Computed properties of CrTiN2 (P63/mmc)

CrTiN2 was modelled from CrMoN2 (P63/mmc; itself made from MoN by substitution) by replacing Mo by Ti.

Method
GPAW relaxed the cell in PBE, with GPAW's PBE PAW data sets, plane waves to 850 eV, Gaussian smearing of 0.1 eV. That geometry also served for r2SCAN (VASP). A copy was also relaxed with the machine-learned potential MACE-MPA-0 and PBEsol (VASP).

Computing times, on virtual CPUs of a shared server
Method | k-points | One run
PBE (GPAW) | 14×14×3 | 1.9 min on 8 CPUs
PBEsol (VASP) | 14×14×3 | not given
r2SCAN (VASP) | 14×14×3 | not given
MACE-MPA-0 | n/a | under 1 s on 1 CPU
One run is the wall time to compute the 8-atom cell from scratch, at fixed geometry with those k-points, plus any analysis of its bands, orbitals and charges, which differs between methods.

A machine-learned potential finds that this structure, once disturbed, distorts and gains at least 8 meV per atom. The density of states is a broadened average over interpolated bands, and can be 20% or more from the value at the Fermi level itself. The orbitals' densities at the program's own Fermi level add up to more than the PBE density of states. Two such values in three are over 10% too low, and some by half. The spins were started parallel, and another order may lie lower.

Structure
The crystal is hexagonal, P63/mmc (No. 194), with a = 2.873 Å, c = 10.359 Å. Its sites are N 4f (1/3, 2/3, 0.1184); Cr 2a (0, 0, 0); Ti 2b (0, 0, 1/4).

Stability
At 0 K, MACE-MPA-0 finds no imaginary vibration in a supercell of 32 atoms.

Properties
Property | Method and value
Formation energy (eV/atom) | PBE gives −0.913, MACE-MPA-0 gives −0.953, PBEsol gives −1.109
Spin moment per atom (μB) | PBE gives 0.51, r2SCAN gives 0.51, PBEsol gives 0.48
Volume per atom (Å³) | PBE gives 9.25, MACE-MPA-0 gives 9.09, PBEsol gives 8.93
Bulk modulus (GPa) | MACE-MPA-0 gives 224
Density of states at E_F (states/eV per atom) | PBE gives 0.38, r2SCAN gives 0.12, PBEsol gives 0.50

It has no band gap in PBE, and the states at the Fermi level are mainly Cr d and Ti d.